Trigonal TiNi3Zn2 from first principles

The starting structure is a calculated one from the Alexandria database (agm005705870).

Method
Structure relaxed by r2SCAN in our DFT code. Relaxed separately: PBEsol (our DFT code), the machine-learned potential PET-OMat-S and the hybrid HSE06 (our DFT code).

Computing times, on virtual CPUs of a shared AMD EPYC server
Method | k-points | One run
r2SCAN (our DFT code) | 9×9×3 | 62 s on 1 CPU
r2SCAN (VASP) | 9×9×3 | not given
PBEsol (our DFT code) | 9×9×3 | 31 s on 1 CPU
r2SCAN (our DFT code, second run) | 9×9×3 | 34 s on 1 CPU
MN15-L (VASP) | 9×9×3 | not given
HSE06 (our DFT code) | 9×9×3 | 58 s on 8 CPUs
HSE03 (our DFT code) | 9×9×3 | 63 s on 8 CPUs
PET-OMat-S | n/a | under 1 s on 1 CPU
One run is the wall time to compute the 12-atom cell from scratch, at fixed geometry with those k-points, plus any analysis of its bands, orbitals and charges, which differs between methods.

The properties listed below are for a state with no moment on Ni. HSE06 tends to make a metal's bands too wide and its moments too large, so a GGA is often nearer to measurement. The density of states is a broadened average over interpolated bands, and can be 20% or more from the value at the Fermi level itself. The k-mesh alone can make changes of about 3% in the density of states, so its trend here is hardly resolved.

Structure
Trigonal, P-3m1 (No. 164), with a = 4.091 Å, c = 9.982 Å
Ti 2d (1/3, 2/3, 0.169)
Ni 2c (0, 0, 0.254), 2d (1/3, 2/3, 0.416), 2d (2/3, 1/3, 0.084)
Zn 1a (0, 0, 0), 1b (0, 0, 1/2), 2d (2/3, 1/3, 0.335)

Properties
Property | Method and value
Formation energy (eV/atom) | r2SCAN gives −0.344, PBEsol gives −0.362, PET-OMat-S gives −0.344, HSE06 gives −0.322
Bulk modulus (GPa) | PBEsol gives 176
Density of states within 0.4 eV of E_F (states/eV per atom) | r2SCAN gives 0.66, PBEsol gives 0.69, HSE06 gives 0.51
Shear modulus (GPa) | PBEsol gives 39

Stability
At 0 K, PBEsol finds no imaginary vibration at the zone centre, though HSE06 finds a vibration that is very soft or unstable.